Relaxed structures: PdAu4In

In PdAu4In, a fraction x of the In atoms was replaced by Sn. Every composition used one cell of 12 atoms with 2 of these sites, and the atoms and the lattice relaxed.

PdAu4In (P-1), relaxed in r2SCAN (VASP):
{"group": "P-1", "cell": {"a": 4.152, "b": 5.147, "c": 5.77, "alpha": 108.88, "beta": 90.04, "gamma": 113.76}, "sites": [["Au", "2i", 0.3339, 0.6679, 0.6704], ["Au", "2i", 0.3353, 0.6708, 0.1634], ["In", "1b", 0, 0, 0.5], ["Pd", "1a", 0, 0, 0]]}

PdAu4In (P-1), relaxed in PBEsol (VASP):
{"group": "P-1", "cell": {"a": 4.123, "b": 5.087, "c": 5.71, "alpha": 108.97, "beta": 90.02, "gamma": 113.88}, "sites": [["Au", "2i", 0.3341, 0.6682, 0.6709], ["Au", "2i", 0.3344, 0.669, 0.1633], ["In", "1b", 0, 0, 0.5], ["Pd", "1a", 0, 0, 0]]}

Pd2Au8InSn (P-1), relaxed in PBEsol (VASP):
{"group": "P-1", "cell": {"a": 5.176, "b": 6.239, "c": 7.009, "alpha": 107.88, "beta": 92.17, "gamma": 104.89}, "sites": [["Au", "2i", 0.0796, 0.7498, 0.0782], ["Au", "2i", 0.1719, 0.504, 0.6654], ["Au", "2i", 0.3331, 0.9998, 0.8365], ["Au", "2i", 0.4122, 0.7453, 0.4136], ["In", "1e", 0.5, 0.5, 0], ["Pd", "2i", 0.2489, 0.2465, 0.2541], ["Sn", "1b", 0, 0, 0.5]]}

PdAu4Sn (P-1), relaxed in r2SCAN (VASP):
{"group": "P-1", "cell": {"a": 4.185, "b": 5.233, "c": 5.688, "alpha": 108.32, "beta": 90.07, "gamma": 113.48}, "sites": [["Au", "2i", 0.3334, 0.6669, 0.1624], ["Au", "2i", 0.3342, 0.6683, 0.6712], ["Pd", "1a", 0, 0, 0], ["Sn", "1b", 0, 0, 0.5]]}

PdAu4Sn (P-1), relaxed in PBEsol (VASP):
{"group": "P-1", "cell": {"a": 4.155, "b": 5.162, "c": 5.656, "alpha": 108.68, "beta": 90.06, "gamma": 113.72}, "sites": [["Au", "2i", 0.3329, 0.6659, 0.1623], ["Au", "2i", 0.3343, 0.6685, 0.6716], ["Pd", "1a", 0, 0, 0], ["Sn", "1b", 0, 0, 0.5]]}
